Computed properties of Ir4SiGe3 (Cm)

Ir4SiGe3 was built from Co4SiGe3 (Cm; itself made from CoGe by substitution) by replacing Co by Ir.

How was it computed?
The geometry is from PBEsol (420 eV cutoff) under symmetry constraints. Values from the machine-learned potential MACE-MPA-0 follow a separate relaxation.

Computing times, on virtual CPUs of a shared Intel Xeon (Granite Rapids) server
Method | k-points | One run
PBEsol | 10×10×7 | 4.1 min on 2 CPUs
r2SCAN+rVV10 | 10×10×7 | 1.7 min on 4 CPUs
MACE-MPA-0 | n/a | under 1 s on 1 CPU
One run is the wall time to compute the 8-atom cell from scratch, at fixed geometry with those k-points, plus any analysis of its bands, orbitals and charges, which differs between methods.

The density of states is a broadened average over interpolated bands, and can be 20% or more from the value at the Fermi level itself.

What does the calculation predict?
Formation energy (eV/atom): PBEsol gives −0.338, MACE-MPA-0 gives −0.294
Volume per atom (Å³): PBEsol gives 15.72, MACE-MPA-0 gives 16.04
Bulk modulus (GPa): MACE-MPA-0 gives 169
Density of states at E_F (states/eV per atom): PBEsol gives 0.28

It has no band gap in PBEsol.

What is known of its stability?
At 0 K, MACE-MPA-0 finds it unstable, with imaginary vibration in a supercell of 64 atoms (down to 67i cm⁻¹).

Where are the atoms?
The crystal is monoclinic (Cm). Its primitive cell in fractional coordinates:
a, b, c = 6.626, 6.626, 5.383 Å; α, β, γ = 98.42°, 98.42°, 32.57°
Si 0.4326 0.4326 0.722
Ir 0.017 0.017 0.9714
Ir 0.9805 0.9805 0.4637
Ir 0.8099 0.8099 0.7191
Ir 0.1959 0.1959 0.347
Ge 0.8085 0.8085 0.1892
Ge 0.1856 0.1856 0.8128
Ge 0.57 0.57 0.2746